Relaxed structures: Cr3RuCN3

In Cr3RuCN3, every Ru atom was replaced by Zr or Ta. Each began in the structure of Cr3RuCN3, and the atoms and the lattice relaxed within its symmetry.

Cr3ZrCN3 (P3m1), held on the lattice of Cr3RuCN3, relaxed in PBEsol:
{"group": "P3m1", "cell": {"a": 2.71, "c": 10.51}, "sites": [["C", "1b", "1/3", "2/3", 0.403], ["Cr", "1a", 0, 0, 0.514], ["Cr", "1a", 0, 0, 0.7511], ["Cr", "1a", 0, 0, 0.9862], ["N", "1b", "1/3", "2/3", 0.0959], ["N", "1c", "2/3", "1/3", 0.6359], ["N", "1c", "2/3", "1/3", 0.8658], ["Zr", "1a", 0, 0, 0.2479]]}
